Relaxed structures: Pb5S4Te

Films of Pb5S4Te with (110) faces were cut to different thicknesses. Each has the bulk's composition, and bare surfaces. Indices refer to the conventional cell of the ordered crystal (I4/m). On the cubic axes of the simpler crystal in which S and Te aren't told apart, (110) is of the type {210}. The in-plane lattice was held at the bulk's, and all atoms relaxed.

The (110) surface of Pb5S4Te (I4/m), 6.7 Å film, relaxed in PBEsol (Quantum ESPRESSO):
10
Lattice="7.3601 0 0 -2.4812 5.5106 0 0 0 18.6905" pbc="T T F"
S 4.922 2.216 6.814
Pb 3.463 4.873 6.785
Pb 2.702 1.216 7.937
S 1.351 3.922 8.169
Te 0 0 9.345
Pb -1.241 2.755 9.345
S 3.528 1.588 10.521
Pb 2.177 4.294 10.754
Pb 1.416 0.638 11.906
S -0.043 3.295 11.876

The (110) surface of Pb5S4Te (I4/m), 13.4 Å film, relaxed in PBEsol (Quantum ESPRESSO):
20
Lattice="7.3601 0 0 -2.4812 5.5106 0 0 0 25.4018" pbc="T T F"
Pb 3.497 4.888 6.749
S 4.95 2.229 6.798
Pb 2.761 1.243 8.04
S 1.362 3.927 8.029
Pb -1.14 2.8 9.144
Te 4.852 5.499 9.364
S 3.669 1.652 10.587
Pb 2.296 4.348 10.744
S -0.085 3.276 12.099
Pb 1.207 0.544 12.256
Pb 4.912 2.212 13.146
S 3.724 4.99 13.303
Pb 1.342 3.918 14.658
S 2.451 1.103 14.815
Te -1.214 2.767 16.038
Pb 4.779 5.465 16.258
Pb 3.358 1.512 17.362
S 2.277 4.339 17.373
S 1.17 0.527 18.603
Pb 0.142 3.378 18.653

The (110) surface of Pb5S4Te (I4/m), 20.1 Å film, relaxed in PBEsol (Quantum ESPRESSO):
30
Lattice="7.3601 0 0 -2.4812 5.5106 0 0 0 32.113" pbc="T T F"
Pb 3.482 4.882 6.749
S 4.94 2.224 6.799
Pb 2.742 1.235 8.035
S 1.346 3.92 8.054
Pb -1.171 2.787 9.153
Te 4.847 5.496 9.348
S 3.657 1.646 10.579
Pb 2.289 4.344 10.728
S -0.053 3.29 12.125
Pb 1.262 0.568 12.233
Pb 4.914 2.213 13.199
S 3.737 4.997 13.353
S 2.473 1.113 14.749
Pb 1.35 3.922 14.659
Pb 0 0 16.057
Te -1.241 2.755 16.057
S 2.406 4.397 17.364
Pb 3.529 1.589 17.454
S 1.142 0.514 18.76
Pb -0.035 3.298 18.914
Pb 3.617 4.942 19.88
S 4.932 2.221 19.988
Pb 2.59 1.166 21.385
S 1.222 3.864 21.534
Te 0.032 0.014 22.765
Pb 6.05 2.724 22.96
S 3.533 1.591 24.059
Pb 2.137 4.276 24.078
S -0.061 3.286 25.314
Pb 1.397 0.629 25.364
